Relaxed structures: Rb2SnH5F

A uniaxial stress strained Rb2SnH5F along [100]. Positive strain is tensile. The atoms and the rest of the lattice relaxed, so that the only stress is the imposed one.

Rb2SnH5F (I4mm), +0.75% uniaxial strain along [100], relaxed in HSE06 (VASP):
{"group": "Imm2", "cell": {"a": 5.923, "b": 5.982, "c": 9.174}, "sites": [["F", "2a", 0, 0, 0.4705], ["H", "2a", 0, 0, 0.0333], ["H", "8e", 0.2183, 0.2163, 0.2469], ["Rb", "2b", 0, 0.5, 0.4914], ["Rb", "2b", 0, 0.5, 0.9942], ["Sn", "2a", 0, 0, 0.2332]]}

Rb2SnH5F (I4mm), +0.75% uniaxial strain along [100], relaxed in PBEsol (GPAW):
{"group": "Imm2", "cell": {"a": 5.821, "b": 5.876, "c": 8.913}, "sites": [["F", "2a", 0, 0, 0.4762], ["H", "2a", 0, 0, 0.0264], ["H", "8e", 0.2236, 0.2216, 0.2471], ["Rb", "2b", 0, 0.5, 0.4918], ["Rb", "2b", 0, 0.5, 0.9945], ["Sn", "2a", 0, 0, 0.2329]]}

Rb2SnH5F (I4mm), +0.75% uniaxial strain along [100], relaxed in r2SCAN (VASP):
{"group": "Imm2", "cell": {"a": 5.875, "b": 5.93, "c": 9.07}, "sites": [["F", "2a", 0, 0, 0.473], ["H", "2a", 0, 0, 0.0309], ["H", "8e", 0.2204, 0.2185, 0.247], ["Rb", "2b", 0, 0.5, 0.4914], ["Rb", "2b", 0, 0.5, 0.9941], ["Sn", "2a", 0, 0, 0.2331]]}

Rb2SnH5F (I4mm), +1.5% uniaxial strain along [100], relaxed in HSE06 (VASP):
{"group": "Imm2", "cell": {"a": 5.91, "b": 6.027, "c": 9.154}, "sites": [["F", "2a", 0, 0, 0.4708], ["H", "2a", 0, 0, 0.0329], ["H", "8e", 0.2188, 0.2148, 0.2469], ["Rb", "2b", 0, 0.5, 0.4902], ["Rb", "2b", 0, 0.5, 0.9956], ["Sn", "2a", 0, 0, 0.2332]]}

Rb2SnH5F (I4mm), +1.5% uniaxial strain along [100], relaxed in PBEsol (GPAW):
{"group": "Imm2", "cell": {"a": 5.809, "b": 5.92, "c": 8.893}, "sites": [["F", "2a", 0, 0, 0.4766], ["H", "2a", 0, 0, 0.026], ["H", "8e", 0.2241, 0.22, 0.2471], ["Rb", "2b", 0, 0.5, 0.4906], ["Rb", "2b", 0, 0.5, 0.9959], ["Sn", "2a", 0, 0, 0.2329]]}

Rb2SnH5F (I4mm), +1.5% uniaxial strain along [100], relaxed in r2SCAN (VASP):
{"group": "Imm2", "cell": {"a": 5.864, "b": 5.974, "c": 9.049}, "sites": [["F", "2a", 0, 0, 0.4733], ["H", "2a", 0, 0, 0.0304], ["H", "8e", 0.2208, 0.217, 0.247], ["Rb", "2b", 0, 0.5, 0.4902], ["Rb", "2b", 0, 0.5, 0.9955], ["Sn", "2a", 0, 0, 0.233]]}

Rb2SnH5F (I4mm), +2.25% uniaxial strain along [100], relaxed in HSE06 (VASP) (doubtful: two programs disagree under PBEsol):
{"group": "Imm2", "cell": {"a": 5.897, "b": 6.071, "c": 9.134}, "sites": [["F", "2a", 0, 0, 0.4712], ["H", "2a", 0, 0, 0.0325], ["H", "8e", 0.2193, 0.2134, 0.2469], ["Rb", "2b", 0, 0.5, 0.4891], ["Rb", "2b", 0, 0.5, 0.9969], ["Sn", "2a", 0, 0, 0.2332]]}

Rb2SnH5F (I4mm), +2.25% uniaxial strain along [100], relaxed in PBEsol (GPAW) (doubtful: two programs disagree under PBEsol):
{"group": "Imm2", "cell": {"a": 5.798, "b": 5.964, "c": 8.872}, "sites": [["F", "2a", 0, 0, 0.477], ["H", "2a", 0, 0, 0.0255], ["H", "8e", 0.2245, 0.2185, 0.2471], ["Rb", "2b", 0, 0.5, 0.4895], ["Rb", "2b", 0, 0.5, 0.9972], ["Sn", "2a", 0, 0, 0.2328]]}

Rb2SnH5F (I4mm), +2.25% uniaxial strain along [100], relaxed in r2SCAN (VASP) (doubtful: two programs disagree under PBEsol):
{"group": "Imm2", "cell": {"a": 5.853, "b": 6.018, "c": 9.028}, "sites": [["F", "2a", 0, 0, 0.4737], ["H", "2a", 0, 0, 0.0299], ["H", "8e", 0.2212, 0.2155, 0.2469], ["Rb", "2b", 0, 0.5, 0.4891], ["Rb", "2b", 0, 0.5, 0.9968], ["Sn", "2a", 0, 0, 0.233]]}

Rb2SnH5F (I4mm), +2.25% uniaxial strain along [100], other dimensions held, relaxed in HSE06 (VASP):
{"group": "Imm2", "cell": {"a": 5.938, "b": 6.071, "c": 9.195}, "sites": [["F", "2a", 0, 0, 0.4699], ["H", "2a", 0, 0, 0.0338], ["H", "8e", 0.2179, 0.2134, 0.2469], ["Rb", "2b", 0, 0.5, 0.49], ["Rb", "2b", 0, 0.5, 0.9958], ["Sn", "2a", 0, 0, 0.2333]]}

Rb2SnH5F (I4mm), +2.25% uniaxial strain along [100], other dimensions held, relaxed in PBEsol (GPAW):
{"group": "Imm2", "cell": {"a": 5.832, "b": 5.964, "c": 8.934}, "sites": [["F", "2a", 0, 0, 0.4756], ["H", "2a", 0, 0, 0.0269], ["H", "8e", 0.2233, 0.2186, 0.2471], ["Rb", "2b", 0, 0.5, 0.4903], ["Rb", "2b", 0, 0.5, 0.9963], ["Sn", "2a", 0, 0, 0.233]]}

Rb2SnH5F (I4mm), +2.25% uniaxial strain along [100], other dimensions held, relaxed in r2SCAN (VASP):
{"group": "Imm2", "cell": {"a": 5.886, "b": 6.018, "c": 9.092}, "sites": [["F", "2a", 0, 0, 0.4724], ["H", "2a", 0, 0, 0.0313], ["H", "8e", 0.2201, 0.2155, 0.247], ["Rb", "2b", 0, 0.5, 0.4898], ["Rb", "2b", 0, 0.5, 0.9959], ["Sn", "2a", 0, 0, 0.2331]]}
